Computed properties of HfZr3O8 (C222)

The starting structure is that of ZrO2 (I4_1/amd), with 1/4 of the Zr replaced by Hf in one ordered arrangement.

We optimised the atoms and lattice with plane-wave PBE, keeping the symmetry. We then ran the hybrid HSE06 and r2SCAN on the result. For comparison we relaxed it with the machine-learned potential MACE-MPA-0.

Computing times, on virtual CPUs of a shared Intel Xeon (Granite Rapids) server
Method | k-points | One run
PBE | 6×6×5 | 1.8 min on 1 CPU
r2SCAN | 6×6×5 | 49 s on 1 CPU
HSE06 | 3×3×3 | 3.7 min on 1 CPU
MACE-MPA-0 | n/a | under 1 s on 1 CPU
One run is the wall time to compute the 12-atom cell from scratch, at fixed geometry with those k-points, plus any analysis of its bands, orbitals and charges, which differs between methods.

data_HfZr3O8
_symmetry_space_group_name_H-M 'C222'
_symmetry_Int_Tables_number 21
_cell_length_a 5.697
_cell_length_b 10.731
_cell_length_c 5.697
_cell_angle_alpha 90
_cell_angle_beta 90
_cell_angle_gamma 90
loop_
_atom_site_label
_atom_site_fract_x
_atom_site_fract_y
_atom_site_fract_z
O1 0.2504 0.0481 0.7493
O2 0 0.2997 0.5
O3 0 0.2013 0
Zr1 0.25 0.25 0.7498
Zr2 0 0 0
Hf1 0 0.5 0.5

Hf has 6 O at 2.08 to 2.15 Å; Zr has 6 O at 2.08 to 2.17 Å.

Property | Method and value
Band gap (eV) | PBE gives 3.99, HSE06 gives 5.61, r2SCAN gives 4.54
Formation energy (eV/atom) | PBE gives −3.426, MACE-MPA-0 gives −3.563
Volume per atom (Å³) | PBE gives 14.51, MACE-MPA-0 gives 14.82
Bulk modulus (GPa) | PBE gives 174, MACE-MPA-0 gives 156
Harmonic-mean electron mass (m_e) | PBE gives 0.650, r2SCAN gives 0.667
Shear modulus (GPa) | PBE gives 42, MACE-MPA-0 gives 35
Debye temperature from elasticity (K) | PBE gives 379, MACE-MPA-0 gives 349

In PBE the gap is nearly direct; the valence edge is mainly O p; the conduction edge is mainly Zr d.

At 0 K, PBE finds no imaginary vibration at the zone centre.